Relaxed structures: InSb

The outermost plane of Sb on both faces of a (110) film of InSb was replaced by N, P or As. The film has 12 atoms in its cell. They relaxed, at the in-plane lattice that an earlier step gave it.

A (110) film of InSb, about 8 Å thick, relaxed in PBEsol:
12
Lattice="4.6341 0 0 0 11.2558 0 0 0 20.2705" pbc="T T F"
In 0 0 6.526
Sb 2.317 5.628 6.467
In 0 5.628 8.007
Sb 2.317 0 8.249
In 2.317 2.127 10.135
Sb 0 3.681 10.135
Sb 0 7.575 10.135
In 2.317 9.129 10.135
Sb 2.317 0 12.021
In 0 5.628 12.264
In 0 0 13.744
Sb 2.317 5.628 13.804

A (110) film of InSb, about 8 Å thick, relaxed in r2SCAN:
12
Lattice="4.6341 0 0 0 11.2558 0 0 0 20.2705" pbc="T T F"
Sb 2.317 5.628 6.432
In 0 0 6.456
In 0 5.628 7.999
Sb 2.317 0 8.197
In 2.317 2.097 10.135
Sb 0 3.663 10.135
Sb 0 7.593 10.135
In 2.317 9.159 10.135
Sb 2.317 0 12.074
In 0 5.628 12.271
In 0 0 13.814
Sb 2.317 5.628 13.838

A (110) film of InSb, about 8 Å thick, with N for the outermost Sb, relaxed in PBEsol:
12
Lattice="4.6341 0 0 0 11.2558 0 0 0 20.3114" pbc="T T F"
In 0 0 6.611
In 0 5.628 7.962
N 2.317 5.628 8.164
Sb 2.317 0 8.325
In 2.317 2.189 10.156
Sb 0 3.737 10.156
Sb 0 7.519 10.156
In 2.317 9.067 10.156
Sb 2.317 0 11.986
N 2.317 5.628 12.148
In 0 5.628 12.349
In 0 0 13.701

A (110) film of InSb, about 8 Å thick, with N for the outermost Sb, relaxed in r2SCAN:
12
Lattice="4.6341 0 0 0 11.2558 0 0 0 20.3114" pbc="T T F"
In 0 0 6.528
In 0 5.628 8.008
N 2.317 5.628 8.136
Sb 2.317 0 8.252
In 2.317 2.135 10.156
Sb 0 3.675 10.156
Sb 0 7.581 10.156
In 2.317 9.121 10.156
Sb 2.317 0 12.06
N 2.317 5.628 12.176
In 0 5.628 12.304
In 0 0 13.784

A (110) film of InSb, about 8 Å thick, with P for the outermost Sb, relaxed in PBEsol:
12
Lattice="4.6341 0 0 0 11.2558 0 0 0 20.3114" pbc="T T F"
In 0 0 6.554
P 2.317 5.628 6.892
In 0 5.628 8.017
Sb 2.317 0 8.274
In 2.317 2.129 10.156
Sb 0 3.681 10.156
Sb 0 7.575 10.156
In 2.317 9.127 10.156
Sb 2.317 0 12.038
In 0 5.628 12.294
P 2.317 5.628 13.419
In 0 0 13.758

A (110) film of InSb, about 8 Å thick, with P for the outermost Sb, relaxed in r2SCAN:
12
Lattice="4.6341 0 0 0 11.2558 0 0 0 20.3114" pbc="T T F"
In 0 0 6.478
P 2.317 5.628 6.883
In 0 5.628 8.019
Sb 2.317 0 8.216
In 2.317 2.093 10.156
Sb 0 3.656 10.156
Sb 0 7.6 10.156
In 2.317 9.163 10.156
Sb 2.317 0 12.096
In 0 5.628 12.292
P 2.317 5.628 13.428
In 0 0 13.833

A (110) film of InSb, about 8 Å thick, with As for the outermost Sb, relaxed in PBEsol:
12
Lattice="4.6341 0 0 0 11.2558 0 0 0 20.3114" pbc="T T F"
In 0 0 6.547
As 2.317 5.628 6.759
In 0 5.628 8.027
Sb 2.317 0 8.268
In 2.317 2.123 10.156
Sb 0 3.674 10.156
Sb 0 7.582 10.156
In 2.317 9.133 10.156
Sb 2.317 0 12.043
In 0 5.628 12.284
As 2.317 5.628 13.552
In 0 0 13.764

A (110) film of InSb, about 8 Å thick, with As for the outermost Sb, relaxed in r2SCAN:
12
Lattice="4.6341 0 0 0 11.2558 0 0 0 20.3114" pbc="T T F"
In 0 0 6.474
As 2.317 5.628 6.747
In 0 5.628 8.027
Sb 2.317 0 8.212
In 2.317 2.089 10.156
Sb 0 3.65 10.156
Sb 0 7.606 10.156
In 2.317 9.167 10.156
Sb 2.317 0 12.099
In 0 5.628 12.284
As 2.317 5.628 13.564
In 0 0 13.838
